Crystal record: Hf3TiTa4Si4 (Amm2)

This crystal was built from ZrTaSi (I4/mmm) by replacing Zr by Ti, then replacing 75% of the Ti by Hf in an ordered pattern.

Method
Structure relaxed by r2SCAN in the program VASP. Relaxed separately: the machine-learned potential PET-OMAD-S.

Computing times, on virtual CPUs of a shared Intel Xeon server
Method | k-points | One run
r2SCAN (VASP) | 7×7×7 | 3 min on 6 CPUs
PET-OMAD-S | n/a | under 1 s on 1 CPU
One run is the wall time to compute the 12-atom cell from scratch, at fixed geometry with those k-points, plus any analysis of its bands, orbitals and charges, which differs between methods.

The density of states is a broadened average over interpolated bands, and can be 20% or more from the value at the Fermi level itself.

Structure
The crystal is orthorhombic (Amm2). Its primitive cell in extended XYZ format, in Å:
12
Lattice="3.8066 3.8066 0 3.8073 -3.8073 0 -1.9033 -1.9033 -7.2221" pbc="T T T"
Si 1.903 1.903 -1.957
Si 1.904 -1.904 -1.955
Si 3.807 0 -5.285
Si 0 0 -5.245
Hf 1.903 1.903 -4.656
Hf 1.904 -1.904 -4.653
Hf 3.807 0 -2.566
Ti 0 0 -2.54
Ta 3.805 1.905 -0.008
Ta 3.808 -1.906 -0.008
Ta 5.712 -0.002 -0.008
Ta 1.902 0.001 -0.008

Properties
Formation energy (eV/atom): r2SCAN gives −0.655, PET-OMAD-S gives −0.667
Volume per atom (Å³): r2SCAN gives 17.45, PET-OMAD-S gives 17.17
Bulk modulus (GPa): PET-OMAD-S gives 160
Density of states within 0.4 eV of E_F (states/eV per atom): r2SCAN gives 0.46

It has no band gap in r2SCAN, and the states at the Fermi level are mainly Ta d and Hf d.

Stability
At 0 K, PET-OMAD-S finds no imaginary vibration in a supercell of 48 atoms. Its r2SCAN energy of mixing from TiTaSi and HfTaSi in the I4/mmm structure is +8 meV/atom.